Relaxed structures: NbV3O8

In NbV3O8, every V atom was replaced by Ti, Mo or Ta. Each began in the structure of NbV3O8, and the atoms and the lattice relaxed within its symmetry.

NbTi3O8 (C2/m), relaxed in PBEsol (VASP):
{"group": "C2/m", "cell": {"a": 9.312, "b": 5.929, "c": 4.656, "beta": 90.43}, "sites": [["Nb", "2b", 0, 0.5, 0], ["O", "4i", 0.1518, 0.5, 0.3061], ["O", "4i", 0.1527, 0, 0.303], ["O", "8j", 0.0991, 0.2484, 0.8017], ["Ti", "2a", 0, 0, 0], ["Ti", "4f", 0.25, 0.25, 0.5]]}

NbTa3O8 (C2/m), held on the lattice of NbV3O8, relaxed in PBEsol (VASP):
{"group": "C2/m", "cell": {"a": 9.211, "b": 5.763, "c": 4.616, "beta": 90.25}, "sites": [["Nb", "2b", 0, 0.5, 0], ["O", "4i", 0.1183, 0, 0.3474], ["O", "4i", 0.1184, 0.5, 0.3479], ["O", "8j", 0.1328, 0.2463, 0.8457], ["Ta", "2a", 0, 0, 0], ["Ta", "4f", 0.25, 0.25, 0.5]]}
